Relaxed structures: Ca4GeP

In Ca4GeP, one Ca atom in 16 was replaced by Sc or Cd. All runs used one cell of 24 atoms, in which the atoms and the lattice relaxed.

Ca4GeP (P4/mmm), relaxed in PBEsol:
{"group": "P4/mmm", "cell": {"a": 4.905, "c": 6.91}, "sites": [["Ca", "4i", 0, 0.5, 0.2527], ["Ge", "1a", 0, 0, 0], ["P", "1d", 0.5, 0.5, 0.5]]}

Sc substituting for Ca in Ca4GeP (P4/mmm), 1 in 16, relaxed in r2SCAN:
24
Lattice="4.9194 4.9019 6.926 -4.9194 4.9019 -6.926 -4.9194 -4.9019 6.926" pbc="T T T"
P -7.354 2.451 -3.455
P -2.485 2.451 -3.455
Ca -2.45 4.912 -1.75
Ca -4.919 2.451 -1.735
Ge -4.919 4.891 -0.022
Ge 0 0.105 0.091
Ge 0 4.797 0.091
Sc 0 2.451 1.727
Ca 0 7.353 1.749
Ca -7.355 0.001 1.754
Ca -2.484 0.001 1.754
Ca -4.919 2.451 1.772
Ca -2.484 4.901 1.754
P -2.333 2.451 3.386
P 2.333 2.451 3.386
Ca -4.919 -2.451 5.148
Ca -2.47 0.01 5.176
Ca -4.919 2.451 5.18
Ca 0 2.451 5.175
Ca -2.47 4.892 5.176
Ca 2.47 4.892 5.176
Ge 0 4.913 6.904
Ca -2.436 -0.001 8.68
Ca 0 2.451 8.672

Sc substituting for Ca in Ca4GeP (P4/mmm), 1 in 16, relaxed in PBEsol:
24
Lattice="4.8759 4.8604 6.8664 -4.8759 4.8604 -6.8664 -4.8759 -4.8604 6.8664" pbc="T T T"
P -7.3 2.43 -3.427
P -2.452 2.43 -3.427
Ca -4.876 2.43 -1.724
Ca -2.438 4.867 -1.736
Ge -4.876 4.854 -0.012
Ge 0 0.097 0.078
Ge 0 4.763 0.078
Ca -7.3 0.004 1.741
Ca -2.452 0.004 1.741
Ca -4.876 2.43 1.748
Sc 0 2.43 1.716
Ca -2.452 4.856 1.741
Ca 0 7.291 1.743
P -2.327 2.43 3.362
P 2.327 2.43 3.362
Ca -4.876 -2.43 5.109
Ca -2.438 0.007 5.131
Ca -4.876 2.43 5.136
Ca 0 2.43 5.12
Ca -2.438 4.854 5.131
Ca 2.438 4.854 5.131
Ge 0 4.867 6.855
Ca -2.424 -0.004 8.607
Ca 0 2.43 8.594

Cd substituting for Ca in Ca4GeP (P4/mmm), 1 in 16, relaxed in r2SCAN:
24
Lattice="5.0168 4.8548 6.9659 -5.0168 4.8548 -6.9659 -5.0168 -4.8548 6.9659" pbc="T T T"
Ca -5.017 2.427 -1.735
Ca -2.516 4.842 -1.694
Ge 0 0.034 0.034
Ge 0 4.821 0.034
Cd 0 2.427 1.339
Ca -7.586 0.118 1.817
Ca -2.448 0.118 1.817
Ca -5.017 2.427 1.802
Ca -2.448 4.737 1.817
Ca 0 7.282 1.838
P -2.489 7.282 3.48
P 2.489 7.282 3.48
P -7.405 2.427 3.583
P -2.629 2.427 3.583
Ca 0 2.427 4.868
Ca -5.017 -2.427 5.099
Ca -2.501 -0.013 5.272
Ca -5.017 2.427 5.288
Ca -2.501 4.867 5.272
Ca 2.501 4.867 5.272
Ge 0 0.008 6.953
Ge 0 4.847 6.953
Ca 0 2.427 8.634
Ca -2.569 -0.118 8.783

Cd substituting for Ca in Ca4GeP (P4/mmm), 1 in 16, relaxed in PBEsol:
24
Lattice="4.9674 4.8177 6.9006 -4.9674 4.8177 -6.9006 -4.9674 -4.8177 6.9006" pbc="T T T"
Ca -4.967 2.409 -1.722
Ca -2.494 4.808 -1.683
Ge 0 0.036 0.034
Ge 0 4.782 0.034
Cd 0 2.409 1.377
Ca -7.514 0.112 1.793
Ca -2.421 0.112 1.793
Ca -4.967 2.409 1.777
Ca -2.421 4.705 1.793
Ca 0 7.227 1.819
P -2.472 7.227 3.449
P 2.472 7.227 3.449
P -7.345 2.409 3.531
P -2.59 2.409 3.531
Ca 0 2.409 4.83
Ca -4.967 -2.409 5.076
Ca -2.473 -0.01 5.218
Ca -4.967 2.409 5.24
Ca -2.473 4.827 5.218
Ca 2.473 4.827 5.218
Ge 0 0.009 6.89
Ge 0 4.809 6.89
Ca 0 2.409 8.56
Ca -2.546 -0.112 8.693
